Relaxed structures: YZr2Ga9

In YZr2Ga9, one Zr atom in 4 was replaced by Ti, Nb or Ta. All runs used one cell of 24 atoms, in which the atoms and the lattice relaxed.

YZr2Ga9 (P4/mmm), relaxed in r2SCAN:
{"group": "P4/mmm", "cell": {"a": 4.13, "c": 12.472}, "sites": [["Ga", "1c", 0.5, 0.5, 0], ["Ga", "2e", 0, 0.5, 0.5], ["Ga", "2h", 0.5, 0.5, 0.3344], ["Ga", "4i", 0, 0.5, 0.1726], ["Y", "1a", 0, 0, 0], ["Zr", "2g", 0, 0, 0.3381]]}

YZr2Ga9 (P4/mmm), relaxed in PBEsol:
{"group": "P4/mmm", "cell": {"a": 4.099, "c": 12.38}, "sites": [["Ga", "1c", 0.5, 0.5, 0], ["Ga", "2e", 0, 0.5, 0.5], ["Ga", "2h", 0.5, 0.5, 0.3347], ["Ga", "4i", 0, 0.5, 0.1721], ["Y", "1a", 0, 0, 0], ["Zr", "2g", 0, 0, 0.3377]]}

YZr2Ga9 (P4/mmm), relaxed in r2SCAN+D3(BJ):
{"group": "P4/mmm", "cell": {"a": 4.103, "c": 12.4}, "sites": [["Ga", "1c", 0.5, 0.5, 0], ["Ga", "2e", 0, 0.5, 0.5], ["Ga", "2h", 0.5, 0.5, 0.3345], ["Ga", "4i", 0, 0.5, 0.1723], ["Y", "1a", 0, 0, 0], ["Zr", "2g", 0, 0, 0.338]]}

Ti substituting for Zr in YZr2Ga9 (P4/mmm), 1 in 4, relaxed in r2SCAN:
{"group": "I4mm", "cell": {"a": 5.816, "c": 24.798}, "sites": [["Ga", "4b", 0, 0.5, 0], ["Ga", "4b", 0, 0.5, 0.1674], ["Ga", "4b", 0, 0.5, 0.3322], ["Ga", "8c", 0.2454, 0.2454, 0.0883], ["Ga", "8c", 0.246, 0.246, 0.2481], ["Ga", "8c", 0.25, 0.25, 0.9137], ["Ti", "2a", 0, 0, 0.1695], ["Y", "2a", 0, 0, 0.0003], ["Y", "2a", 0, 0, 0.5015], ["Zr", "2a", 0, 0, 0.3305], ["Zr", "2a", 0, 0, 0.6692], ["Zr", "2a", 0, 0, 0.8295]]}

Ti substituting for Zr in YZr2Ga9 (P4/mmm), 1 in 4, relaxed in PBEsol:
{"group": "I4mm", "cell": {"a": 5.775, "c": 24.616}, "sites": [["Ga", "4b", 0, 0.5, 0.0002], ["Ga", "4b", 0, 0.5, 0.1674], ["Ga", "4b", 0, 0.5, 0.3321], ["Ga", "8c", 0.2458, 0.2458, 0.0879], ["Ga", "8c", 0.2463, 0.2463, 0.2482], ["Ga", "8c", 0.25, 0.25, 0.9139], ["Ti", "2a", 0, 0, 0.1692], ["Y", "2a", 0, 0, 0.0003], ["Y", "2a", 0, 0, 0.5014], ["Zr", "2a", 0, 0, 0.3308], ["Zr", "2a", 0, 0, 0.6689], ["Zr", "2a", 0, 0, 0.8298]]}

Ti substituting for Zr in YZr2Ga9 (P4/mmm), 1 in 4, relaxed in r2SCAN+D3(BJ):
{"group": "I4mm", "cell": {"a": 5.777, "c": 24.649}, "sites": [["Ga", "4b", 0, 0.5, 0.1674], ["Ga", "4b", 0, 0.5, 0.3322], ["Ga", "4b", 0, 0.5, 0.4998], ["Ga", "8c", 0.2454, 0.2454, 0.0881], ["Ga", "8c", 0.2461, 0.2461, 0.2481], ["Ga", "8c", 0.25, 0.25, 0.9139], ["Ti", "2a", 0, 0, 0.1696], ["Y", "2a", 0, 0, 0.0003], ["Y", "2a", 0, 0, 0.5016], ["Zr", "2a", 0, 0, 0.3306], ["Zr", "2a", 0, 0, 0.669], ["Zr", "2a", 0, 0, 0.8296]]}

Nb substituting for Zr in YZr2Ga9 (P4/mmm), 1 in 4, relaxed in r2SCAN:
{"group": "I4mm", "cell": {"a": 5.843, "c": 24.652}, "sites": [["Ga", "4b", 0, 0.5, 0.0001], ["Ga", "4b", 0, 0.5, 0.1674], ["Ga", "4b", 0, 0.5, 0.3323], ["Ga", "8c", 0.2473, 0.2473, 0.0881], ["Ga", "8c", 0.2482, 0.2482, 0.2485], ["Ga", "8c", 0.2499, 0.2499, 0.4134], ["Nb", "2a", 0, 0, 0.1704], ["Y", "2a", 0, 0, 0.0008], ["Y", "2a", 0, 0, 0.5011], ["Zr", "2a", 0, 0, 0.3294], ["Zr", "2a", 0, 0, 0.6694], ["Zr", "2a", 0, 0, 0.8293]]}

Nb substituting for Zr in YZr2Ga9 (P4/mmm), 1 in 4, relaxed in PBEsol:
{"group": "I4mm", "cell": {"a": 5.801, "c": 24.474}, "sites": [["Ga", "4b", 0, 0.5, 0.0003], ["Ga", "4b", 0, 0.5, 0.1675], ["Ga", "4b", 0, 0.5, 0.3322], ["Ga", "8c", 0.2476, 0.2476, 0.0877], ["Ga", "8c", 0.2483, 0.2483, 0.2485], ["Ga", "8c", 0.2499, 0.2499, 0.4138], ["Nb", "2a", 0, 0, 0.1699], ["Y", "2a", 0, 0, 0.0007], ["Y", "2a", 0, 0, 0.5011], ["Zr", "2a", 0, 0, 0.3297], ["Zr", "2a", 0, 0, 0.6691], ["Zr", "2a", 0, 0, 0.8296]]}

Nb substituting for Zr in YZr2Ga9 (P4/mmm), 1 in 4, relaxed in r2SCAN+D3(BJ):
{"group": "I4mm", "cell": {"a": 5.803, "c": 24.527}, "sites": [["Ga", "4b", 0, 0.5, 0.0002], ["Ga", "4b", 0, 0.5, 0.1673], ["Ga", "4b", 0, 0.5, 0.3324], ["Ga", "8c", 0.2475, 0.2475, 0.0878], ["Ga", "8c", 0.2483, 0.2483, 0.2485], ["Ga", "8c", 0.2499, 0.2499, 0.4136], ["Nb", "2a", 0, 0, 0.1702], ["Y", "2a", 0, 0, 0.0008], ["Y", "2a", 0, 0, 0.5011], ["Zr", "2a", 0, 0, 0.3295], ["Zr", "2a", 0, 0, 0.6692], ["Zr", "2a", 0, 0, 0.8295]]}

Ta substituting for Zr in YZr2Ga9 (P4/mmm), 1 in 4, relaxed in r2SCAN:
{"group": "I4mm", "cell": {"a": 5.846, "c": 24.607}, "sites": [["Ga", "4b", 0, 0.5, 0.1675], ["Ga", "4b", 0, 0.5, 0.3322], ["Ga", "4b", 0, 0.5, 0.5], ["Ga", "8c", 0.2469, 0.2469, 0.0884], ["Ga", "8c", 0.2476, 0.2476, 0.2482], ["Ga", "8c", 0.25, 0.25, 0.4135], ["Ta", "2a", 0, 0, 0.17], ["Y", "2a", 0, 0, 0.0007], ["Y", "2a", 0, 0, 0.5014], ["Zr", "2a", 0, 0, 0.3297], ["Zr", "2a", 0, 0, 0.6693], ["Zr", "2a", 0, 0, 0.8292]]}

Ta substituting for Zr in YZr2Ga9 (P4/mmm), 1 in 4, relaxed in PBEsol:
{"group": "I4mm", "cell": {"a": 5.801, "c": 24.468}, "sites": [["Ga", "4b", 0, 0.5, 0.0002], ["Ga", "4b", 0, 0.5, 0.1675], ["Ga", "4b", 0, 0.5, 0.3321], ["Ga", "8c", 0.2474, 0.2474, 0.0878], ["Ga", "8c", 0.2479, 0.2479, 0.2484], ["Ga", "8c", 0.25, 0.25, 0.4138], ["Ta", "2a", 0, 0, 0.1696], ["Y", "2a", 0, 0, 0.0006], ["Y", "2a", 0, 0, 0.5012], ["Zr", "2a", 0, 0, 0.3301], ["Zr", "2a", 0, 0, 0.6691], ["Zr", "2a", 0, 0, 0.8296]]}

Ta substituting for Zr in YZr2Ga9 (P4/mmm), 1 in 4, relaxed in r2SCAN+D3(BJ):
{"group": "I4mm", "cell": {"a": 5.806, "c": 24.492}, "sites": [["Ga", "4b", 0, 0.5, 0], ["Ga", "4b", 0, 0.5, 0.1674], ["Ga", "4b", 0, 0.5, 0.3323], ["Ga", "8c", 0.2471, 0.2471, 0.0881], ["Ga", "8c", 0.2477, 0.2477, 0.2483], ["Ga", "8c", 0.25, 0.25, 0.4137], ["Ta", "2a", 0, 0, 0.1698], ["Y", "2a", 0, 0, 0.0007], ["Y", "2a", 0, 0, 0.5014], ["Zr", "2a", 0, 0, 0.3297], ["Zr", "2a", 0, 0, 0.6693], ["Zr", "2a", 0, 0, 0.8293]]}
